Relaxed structures: TiYSc2O6

In TiYSc2O6, every Y atom was replaced by Al, Lu or Bi. Each began in the structure of TiYSc2O6, and the atoms and the lattice relaxed within its symmetry.

TiBiSc2O6 (R32), held on the lattice of TiYSc2O6, spin-polarized, relaxed in PBE (VASP):
{"group": "R32", "cell": {"a": 5.574, "c": 13.914}, "sites": [["Bi", "3a", 0, 0, 0], ["O", "9d", 0, 0.4085, 0], ["O", "9e", 0, 0.6654, 0.5], ["Sc", "6c", 0, 0, 0.2488], ["Ti", "3b", 0, 0, 0.5]]}
